Relaxed structures: Mg2Cd2S3Se

In Mg2Cd2S3Se, a fraction x of the Cd atoms was replaced by Zn. Every composition used one cell of 8 atoms with 2 of these sites, and the atoms and the lattice relaxed.

Mg2Cd2S3Se (Amm2), relaxed in WC (GPAW):
{"group": "Amm2", "cell": {"a": 4.117, "b": 8.248, "c": 11.5}, "sites": [["Cd", "2a", 0, 0, 0.4938], ["Cd", "2a", 0, 0, 0.9997], ["Mg", "4e", 0.5, 0.2417, 0.2534], ["S", "2b", 0.5, 0, 0.1289], ["S", "4d", 0, 0.2487, 0.8696], ["Se", "2b", 0.5, 0, 0.6315]]}

Mg2Cd2S3Se (Amm2), relaxed in rSCAN (VASP):
{"group": "Amm2", "cell": {"a": 4.127, "b": 8.279, "c": 11.592}, "sites": [["Cd", "2a", 0, 0, 0.4939], ["Cd", "2a", 0, 0, 0.9997], ["Mg", "4e", 0.5, 0.2421, 0.2532], ["S", "2b", 0.5, 0, 0.1311], ["S", "4d", 0, 0.2489, 0.8679], ["Se", "2b", 0.5, 0, 0.6329]]}

Mg2ZnCdS3Se (Amm2), relaxed in WC (GPAW):
{"group": "Amm2", "cell": {"a": 4.019, "b": 8.09, "c": 11.314}, "sites": [["Cd", "2a", 0, 0, 0.4906], ["Mg", "4e", 0.5, 0.2409, 0.2535], ["S", "2b", 0.5, 0, 0.1176], ["S", "4d", 0, 0.235, 0.8762], ["Se", "2b", 0.5, 0, 0.6316], ["Zn", "2a", 0, 0, 0.0008]]}

Mg2ZnCdS3Se (Amm2), relaxed in rSCAN (VASP):
{"group": "Amm2", "cell": {"a": 4.032, "b": 8.125, "c": 11.353}, "sites": [["Cd", "2a", 0, 0, 0.4905], ["Mg", "4e", 0.5, 0.2422, 0.2533], ["S", "2b", 0.5, 0, 0.1197], ["S", "4d", 0, 0.2346, 0.8748], ["Se", "2b", 0.5, 0, 0.6326], ["Zn", "2a", 0, 0, 0.0009]]}

Mg2Zn2S3Se (Amm2), relaxed in PBEsol (VASP):
{"group": "Amm2", "cell": {"a": 3.943, "b": 7.846, "c": 11.198}, "sites": [["Mg", "4e", 0.5, 0.2422, 0.2537], ["S", "2b", 0.5, 0, 0.1167], ["S", "4d", 0, 0.2486, 0.8816], ["Se", "2b", 0.5, 0, 0.6188], ["Zn", "2a", 0, 0, 0.0005], ["Zn", "2a", 0, 0, 0.4934]]}

Mg2Zn2S3Se (Amm2), relaxed in WC (GPAW):
{"group": "Amm2", "cell": {"a": 3.942, "b": 7.845, "c": 11.204}, "sites": [["Mg", "4e", 0.5, 0.2422, 0.2537], ["S", "2b", 0.5, 0, 0.1165], ["S", "4d", 0, 0.2486, 0.8818], ["Se", "2b", 0.5, 0, 0.6185], ["Zn", "2a", 0, 0, 0.0005], ["Zn", "2a", 0, 0, 0.4935]]}

Mg2Zn2S3Se (Amm2), relaxed in rSCAN (VASP):
{"group": "Amm2", "cell": {"a": 3.951, "b": 7.876, "c": 11.208}, "sites": [["Mg", "4e", 0.5, 0.242, 0.2536], ["S", "2b", 0.5, 0, 0.1176], ["S", "4d", 0, 0.2493, 0.8806], ["Se", "2b", 0.5, 0, 0.6202], ["Zn", "2a", 0, 0, 0.4942], ["Zn", "2a", 0, 0, 0.9997]]}
